Relaxed structures: InS

A uniaxial stress strained InS along [110]. Positive strain is tensile. The atoms and the rest of the lattice relaxed, so that the only stress is the imposed one.

InS (I4/mcm), +0.75% uniaxial strain along [110], relaxed in r2SCAN (VASP):
{"group": "Fmmm", "cell": {"a": 6.605, "b": 11.102, "c": 11.223}, "sites": [["In", "8f", 0.25, 0.25, 0.25], ["In", "8g", 0.2499, 0, 0.5], ["S", "8h", 0, 0.1683, 0], ["S", "8i", 0, 0, 0.3332]]}

InS (I4/mcm), +0.75% uniaxial strain along [110], relaxed in PBEsol (VASP):
{"group": "Fmmm", "cell": {"a": 6.541, "b": 10.835, "c": 10.951}, "sites": [["In", "8f", 0.25, 0.25, 0.25], ["In", "8g", 0.2499, 0, 0.5], ["S", "8h", 0, 0.1733, 0], ["S", "8i", 0, 0, 0.3283]]}

InS (I4/mcm), +1.5% uniaxial strain along [110], relaxed in r2SCAN (VASP):
{"group": "Fmmm", "cell": {"a": 6.6, "b": 11.066, "c": 11.307}, "sites": [["In", "8f", 0.25, 0.25, 0.25], ["In", "8g", 0.2498, 0, 0.5], ["S", "8h", 0, 0.1688, 0], ["S", "8i", 0, 0, 0.3342]]}

InS (I4/mcm), +1.5% uniaxial strain along [110], relaxed in PBEsol (VASP):
{"group": "Fmmm", "cell": {"a": 6.536, "b": 10.802, "c": 11.033}, "sites": [["In", "8f", 0.25, 0.25, 0.25], ["In", "8g", 0.2498, 0, 0.5], ["S", "8h", 0, 0.1737, 0], ["S", "8i", 0, 0, 0.3293]]}

InS (I4/mcm), +2.25% uniaxial strain along [110], relaxed in r2SCAN (VASP):
{"group": "Fmmm", "cell": {"a": 6.596, "b": 11.03, "c": 11.39}, "sites": [["In", "8f", 0.25, 0.25, 0.25], ["In", "8g", 0.2497, 0, 0.5], ["S", "8h", 0, 0.1692, 0], ["S", "8i", 0, 0, 0.3352]]}

InS (I4/mcm), +2.25% uniaxial strain along [110], relaxed in PBEsol (VASP):
{"group": "Fmmm", "cell": {"a": 6.531, "b": 10.769, "c": 11.114}, "sites": [["In", "8f", 0.25, 0.25, 0.25], ["In", "8g", 0.2497, 0, 0.5], ["S", "8h", 0, 0.1742, 0], ["S", "8i", 0, 0, 0.3303]]}

InS (I4/mcm), +2.25% uniaxial strain along [110], other dimensions held, relaxed in r2SCAN (VASP):
{"group": "Fmmm", "cell": {"a": 6.609, "b": 11.14, "c": 11.39}, "sites": [["In", "8f", 0.25, 0.25, 0.25], ["In", "8g", 0.2498, 0, 0.5], ["S", "8h", 0, 0.1677, 0], ["S", "8i", 0, 0, 0.3354]]}

InS (I4/mcm), +2.25% uniaxial strain along [110], other dimensions held, relaxed in PBEsol (VASP):
{"group": "Fmmm", "cell": {"a": 6.546, "b": 10.87, "c": 11.114}, "sites": [["In", "8f", 0.25, 0.25, 0.25], ["In", "8g", 0.2498, 0, 0.5], ["S", "8h", 0, 0.1727, 0], ["S", "8i", 0, 0, 0.3305]]}
